Computed properties of Cs3GaAs2 (C2/c)

This crystal was derived from Cs3BAs2 (C2/c) by replacing B by Ga.

How was it computed?
We optimised the atoms and lattice with plane-wave r2SCAN in VASP, keeping the symmetry. We then ran the hybrid HSE06 (VASP) on the result. For comparison we relaxed it with PBEsol (GPAW) and the machine-learned potential PET-OMat-S.

Computing times, on virtual CPUs of a shared Intel Xeon server
Method | k-points | One run
r2SCAN (VASP) | 4×4×3 | not given
PBEsol (GPAW) | 4×4×3 | 2.7 min on 2 CPUs
r2SCAN+D3(BJ) (GPAW) | 4×4×3 | 4.6 min on 6 CPUs
MS0 (VASP) | 4×4×3 | not given
HSE06 (VASP) | 2×2×2 | not given
MN12-SX (VASP) | 2×2×2 | not given
PET-OMat-S | n/a | under 1 s on 1 CPU
One run is the wall time to compute the 12-atom cell from scratch, at fixed geometry with those k-points, plus any analysis of its bands, orbitals and charges, which differs between methods.

Where are the atoms?
Monoclinic, C2/c (No. 15), with a = 11.329 Å, b = 10.384 Å, c = 9.821 Å, β = 108.6°
Ga 4e (0, 0.2151, 3/4)
As 8f (0.3456, 0.2773, 0.346)
Cs 4e (0, 0.1593, 1/4), 8f (0.3006, 0.0385, 0.011)

What is known of its stability?
At 0 K, r2SCAN finds almost no stiffness against one strain.

What does the calculation predict?
Property | r2SCAN | HSE06 | PBEsol | PET-OMat-S
Band gap (eV) | 1.51 | 1.76 | 1.09 | n/a
Formation energy (eV/atom) | −0.594 | n/a | −0.405 | −0.447
Volume per atom (Å³) | 45.61 | n/a | 43.48 | 47.20
Harmonic-mean electron mass (m_e) | 0.294 | n/a | 0.253 | n/a
Harmonic-mean hole mass (m_e) | n/a | n/a | 1.52 | n/a

In r2SCAN the gap is indirect; the valence edge is mainly As p; the conduction edge is mainly As s and Cs s. Local-orbital PBEsol+D3(BJ) in the program SIESTA disagrees on the volume per atom, giving 40.13 Å³.